Computed properties of NbTiMoN3 (Amm2)

NbTiMoN3 was modelled from NbWMoN3 (Amm2; itself made from WN by substitution) by replacing W by Ti.

How was it computed?
r2SCAN: meta-GGA DFT (VASP), gave the structure
PBEsol: plane-wave DFT (VASP), relaxed for itself
SevenNet-0: machine-learned potential, relaxed for itself

Computing times, on virtual CPUs of a shared Intel Xeon server
Method | k-points | One run
r2SCAN (VASP) | 12×12×12 | not given
r2SCAN (GPAW) | 12×12×12 | 16 min on 8 CPUs
PBEsol (VASP) | 12×12×12 | not given
SevenNet-0 | n/a | under 1 s on 1 CPU
One run is the wall time to compute the 6-atom cell from scratch, at fixed geometry with those k-points, plus any analysis of its bands, orbitals and charges, which differs between methods.

The density of states is a broadened average over interpolated bands, and can be 20% or more from the value at the Fermi level itself.

Where are the atoms?
The crystal is orthorhombic (Amm2). Its primitive cell in fractional coordinates:
a, b, c = 2.91, 2.806, 7.631 Å; α, β, γ = 90°, 100.99°, 90°
N 0.1098 0 0.2196
N 0.7768 0 0.5535
N 0.4461 0 0.8922
Nb 0.3344 0.5 0.6688
Mo 0.6662 0.5 0.3324
Ti 0.0001 0.5 0.0001

What is known of its stability?
At 0 K, SevenNet-0 finds no imaginary vibration in a supercell of 24 atoms.

What does the calculation predict?
Formation energy (eV/atom): r2SCAN gives −1.263, PBEsol gives −1.283, SevenNet-0 gives −0.945
Volume per atom (Å³): r2SCAN gives 10.19, PBEsol gives 9.98, SevenNet-0 gives 10.45
Bulk modulus (GPa): SevenNet-0 gives 301
Density of states at E_F (states/eV per atom): r2SCAN gives 0.10, PBEsol gives 0.13

It has no band gap in r2SCAN, and the states at the Fermi level are mainly Ti d, Mo d and Nb d.